Relaxed structures: GeO2

Biaxial strain was applied to GeO2 in the (001) plane. Positive strain is tensile. The atoms and the rest of the lattice relaxed, so that the only stress is the imposed one.

GeO2 (P42/mnm), -1.5% biaxial strain in the (001) plane, relaxed in PBE (VASP):
{"group": "P4_2/mnm", "cell": {"a": 4.419, "c": 2.936}, "sites": [["Ge", "2a", 0, 0, 0], ["O", "4f", 0.1941, 0.8059, 0.5]]}

GeO2 (P42/mnm), +3% biaxial strain in the (001) plane, relaxed in PBE (VASP):
{"group": "P4_2/mnm", "cell": {"a": 4.621, "c": 2.861}, "sites": [["Ge", "2a", 0, 0, 0], ["O", "4f", 0.1897, 0.8103, 0.5]]}

GeO2 (P42/mnm), +3% biaxial strain in the (001) plane, other dimensions held, relaxed in PBE (VASP):
{"group": "P4_2/mnm", "cell": {"a": 4.621, "c": 2.908}, "sites": [["Ge", "2a", 0, 0, 0], ["O", "4f", 0.1896, 0.8104, 0.5]]}
